Relaxed structures: V3Sn

Hydrostatic pressure was applied to V3Sn. The atoms and the lattice relaxed at each pressure.

V3Sn (P63/mmc), at 2 GPa, relaxed in r2SCAN (VASP):
{"group": "P6_3/mmc", "cell": {"a": 5.593, "c": 4.489}, "sites": [["Sn", "2c", "1/3", "2/3", 0.25], ["V", "6h", 0.1505, 0.3009, 0.75]]}

V3Sn (P63/mmc), at 2 GPa, relaxed in PBEsol (Quantum ESPRESSO):
{"group": "P6_3/mmc", "cell": {"a": 5.545, "c": 4.452}, "sites": [["Sn", "2c", "1/3", "2/3", 0.25], ["V", "6h", 0.1505, 0.301, 0.75]]}

V3Sn (P63/mmc), at 2 GPa, relaxed in LDA (CP2K):
{"group": "P6_3/mmc", "cell": {"a": 5.5, "c": 4.419}, "sites": [["Sn", "2c", "1/3", "2/3", 0.25], ["V", "6h", 0.15, 0.2999, 0.75]]}

V3Sn (P63/mmc), at 4 GPa, relaxed in r2SCAN (VASP):
{"group": "P6_3/mmc", "cell": {"a": 5.569, "c": 4.474}, "sites": [["Sn", "2c", "1/3", "2/3", 0.25], ["V", "6h", 0.151, 0.3019, 0.75]]}

V3Sn (P63/mmc), at 4 GPa, relaxed in PBEsol (Quantum ESPRESSO):
{"group": "P6_3/mmc", "cell": {"a": 5.522, "c": 4.437}, "sites": [["Sn", "2c", "1/3", "2/3", 0.25], ["V", "6h", 0.151, 0.3019, 0.75]]}

V3Sn (P63/mmc), at 4 GPa, relaxed in LDA (CP2K):
{"group": "P6_3/mmc", "cell": {"a": 5.478, "c": 4.403}, "sites": [["Sn", "2c", "1/3", "2/3", 0.25], ["V", "6h", 0.1505, 0.3009, 0.75]]}

V3Sn (P63/mmc), at 8 GPa, relaxed in r2SCAN (VASP):
{"group": "P6_3/mmc", "cell": {"a": 5.525, "c": 4.445}, "sites": [["Sn", "2c", "1/3", "2/3", 0.25], ["V", "6h", 0.1517, 0.3035, 0.75]]}

V3Sn (P63/mmc), at 8 GPa, relaxed in PBEsol (Quantum ESPRESSO):
{"group": "P6_3/mmc", "cell": {"a": 5.479, "c": 4.408}, "sites": [["Sn", "2c", "1/3", "2/3", 0.25], ["V", "6h", 0.1518, 0.3035, 0.75]]}

V3Sn (P63/mmc), at 8 GPa, relaxed in LDA (CP2K):
{"group": "P6_3/mmc", "cell": {"a": 5.437, "c": 4.376}, "sites": [["Sn", "2c", "1/3", "2/3", 0.25], ["V", "6h", 0.1512, 0.3025, 0.75]]}
